Relaxed structures: CaY3

In CaY3, every Y atom was replaced by Sc, La or Lu. Each began in the structure of CaY3, and the atoms and the lattice relaxed within its symmetry.

CaY3 (P-6m2), relaxed in AM05 (VASP):
{"group": "P-6m2", "cell": {"a": 3.626, "c": 11.709}, "sites": [["Ca", "1a", 0, 0, 0], ["Y", "1b", 0, 0, 0.5], ["Y", "2h", "1/3", "2/3", 0.2639]]}

CaY3 (P-6m2), relaxed in r2SCAN-L (VASP):
{"group": "P-6m2", "cell": {"a": 3.664, "c": 11.892}, "sites": [["Ca", "1a", 0, 0, 0], ["Y", "1b", 0, 0, 0.5], ["Y", "2h", "1/3", "2/3", 0.2639]]}

CaSc3 (P-6m2), relaxed in PBEsol (our DFT code):
{"group": "P-6m2", "cell": {"a": 3.365, "c": 10.865}, "sites": [["Ca", "1a", 0, 0, 0], ["Sc", "1b", 0, 0, 0.5], ["Sc", "2h", "1/3", "2/3", 0.273]]}

CaSc3 (P-6m2), relaxed in AM05 (VASP):
{"group": "P-6m2", "cell": {"a": 3.374, "c": 10.922}, "sites": [["Ca", "1a", 0, 0, 0], ["Sc", "1b", 0, 0, 0.5], ["Sc", "2h", "1/3", "2/3", 0.2732]]}

CaSc3 (P-6m2), relaxed in r2SCAN-L (VASP):
{"group": "P-6m2", "cell": {"a": 3.39, "c": 11.073}, "sites": [["Ca", "1a", 0, 0, 0], ["Sc", "1b", 0, 0, 0.5], ["Sc", "2h", "1/3", "2/3", 0.2729]]}

CaLa3 (P-6m2), relaxed in PBEsol (our DFT code):
{"group": "P-6m2", "cell": {"a": 3.681, "c": 12.226}, "sites": [["Ca", "1a", 0, 0, 0], ["La", "1b", 0, 0, 0.5], ["La", "2h", "1/3", "2/3", 0.2595]]}

CaLa3 (P-6m2), relaxed in AM05 (VASP):
{"group": "P-6m2", "cell": {"a": 3.703, "c": 12.293}, "sites": [["Ca", "1a", 0, 0, 0], ["La", "1b", 0, 0, 0.5], ["La", "2h", "1/3", "2/3", 0.2595]]}

CaLa3 (P-6m2), relaxed in r2SCAN-L (VASP):
{"group": "P-6m2", "cell": {"a": 3.796, "c": 12.511}, "sites": [["Ca", "1a", 0, 0, 0], ["La", "1b", 0, 0, 0.5], ["La", "2h", "1/3", "2/3", 0.2573]]}

CaLu3 (P-6m2), relaxed in r2SCAN (our DFT code):
{"group": "P-6m2", "cell": {"a": 3.538, "c": 11.677}, "sites": [["Ca", "1a", 0, 0, 0], ["Lu", "1b", 0, 0, 0.5], ["Lu", "2h", "1/3", "2/3", 0.27]]}

CaLu3 (P-6m2), relaxed in PBEsol (our DFT code):
{"group": "P-6m2", "cell": {"a": 3.488, "c": 11.328}, "sites": [["Ca", "1a", 0, 0, 0], ["Lu", "1b", 0, 0, 0.5], ["Lu", "2h", "1/3", "2/3", 0.2679]]}

CaLu3 (P-6m2), relaxed in AM05 (VASP):
{"group": "P-6m2", "cell": {"a": 3.5, "c": 11.415}, "sites": [["Ca", "1a", 0, 0, 0], ["Lu", "1b", 0, 0, 0.5], ["Lu", "2h", "1/3", "2/3", 0.2683]]}

CaLu3 (P-6m2), relaxed in r2SCAN-L (VASP):
{"group": "P-6m2", "cell": {"a": 3.532, "c": 11.596}, "sites": [["Ca", "1a", 0, 0, 0], ["Lu", "1b", 0, 0, 0.5], ["Lu", "2h", "1/3", "2/3", 0.267]]}

CaLa3 (P-6m2), held on the lattice of CaY3, relaxed in r2SCAN (our DFT code):
{"group": "P-6m2", "cell": {"a": 3.686, "c": 12.032}, "sites": [["Ca", "1a", 0, 0, 0], ["La", "1b", 0, 0, 0.5], ["La", "2h", "1/3", "2/3", 0.2586]]}

CaLa3 (P-6m2), held on the lattice of CaY3, relaxed in PBEsol (our DFT code):
{"group": "P-6m2", "cell": {"a": 3.614, "c": 11.654}, "sites": [["Ca", "1a", 0, 0, 0], ["La", "1b", 0, 0, 0.5], ["La", "2h", "1/3", "2/3", 0.2574]]}

CaLa3 (P-6m2), held on the lattice of CaY3, relaxed in AM05 (VASP):
{"group": "P-6m2", "cell": {"a": 3.626, "c": 11.708}, "sites": [["Ca", "1a", 0, 0, 0], ["La", "1b", 0, 0, 0.5], ["La", "2h", "1/3", "2/3", 0.2575]]}

CaLa3 (P-6m2), held on the lattice of CaY3, relaxed in r2SCAN-L (VASP):
{"group": "P-6m2", "cell": {"a": 3.664, "c": 11.89}, "sites": [["Ca", "1a", 0, 0, 0], ["La", "1b", 0, 0, 0.5], ["La", "2h", "1/3", "2/3", 0.2561]]}
